Relaxed structures: PdAu3In

In PdAu3In, every In atom was replaced by Cu, Ag or Sn. Each began in the structure of PdAu3In, and the atoms and the lattice relaxed within its symmetry.

PdAu3In (P3m1), unstable to distortion according to a learned potential, relaxed in PBE (GPAW):
{"group": "P3m1", "cell": {"a": 4.556, "c": 5.697}, "sites": [["Au", "1a", 0, 0, 0.1645], ["Au", "1b", "1/3", "2/3", 0.8501], ["Au", "1c", "2/3", "1/3", 0.9598], ["In", "1b", "1/3", "2/3", 0.3749], ["Pd", "1a", 0, 0, 0.6507]]}

PdAu3Cu (P3m1), unstable to distortion according to a learned potential, relaxed in PBE (GPAW):
{"group": "P3m1", "cell": {"a": 4.478, "c": 5.446}, "sites": [["Au", "1a", 0, 0, 0.1846], ["Au", "1b", "1/3", "2/3", 0.8164], ["Au", "1c", "2/3", "1/3", 0.9961], ["Cu", "1b", "1/3", "2/3", 0.3353], ["Pd", "1a", 0, 0, 0.6675]]}

PdAu3Ag (P3m1), unstable to distortion according to a learned potential, relaxed in PBE (GPAW):
{"group": "P3m1", "cell": {"a": 4.534, "c": 5.594}, "sites": [["Ag", "1b", "1/3", "2/3", 0.3544], ["Au", "1a", 0, 0, 0.1674], ["Au", "1b", "1/3", "2/3", 0.8364], ["Au", "1c", "2/3", "1/3", 0.9819], ["Pd", "1a", 0, 0, 0.6599]]}

PdAu3Sn (P3m1), unstable to distortion according to a learned potential, relaxed in PBE (GPAW):
{"group": "P3m1", "cell": {"a": 4.544, "c": 5.685}, "sites": [["Au", "1a", 0, 0, 0.1495], ["Au", "1b", "1/3", "2/3", 0.963], ["Au", "1c", "2/3", "1/3", 0.8016], ["Pd", "1a", 0, 0, 0.6325], ["Sn", "1b", "1/3", "2/3", 0.4534]]}

PdAu3Ag (P3m1), held on the lattice of PdAu3In, relaxed in r2SCAN (VASP):
{"group": "P3m1", "cell": {"a": 4.492, "c": 5.659}, "sites": [["Ag", "1b", "1/3", "2/3", 0.3567], ["Au", "1a", 0, 0, 0.1677], ["Au", "1b", "1/3", "2/3", 0.8351], ["Au", "1c", "2/3", "1/3", 0.9812], ["Pd", "1a", 0, 0, 0.6593]]}

PdAu3Ag (P3m1), held on the lattice of PdAu3In, relaxed in PBE (GPAW):
{"group": "P3m1", "cell": {"a": 4.556, "c": 5.697}, "sites": [["Ag", "1b", "1/3", "2/3", 0.3555], ["Au", "1a", 0, 0, 0.1676], ["Au", "1b", "1/3", "2/3", 0.8354], ["Au", "1c", "2/3", "1/3", 0.9807], ["Pd", "1a", 0, 0, 0.6608]]}
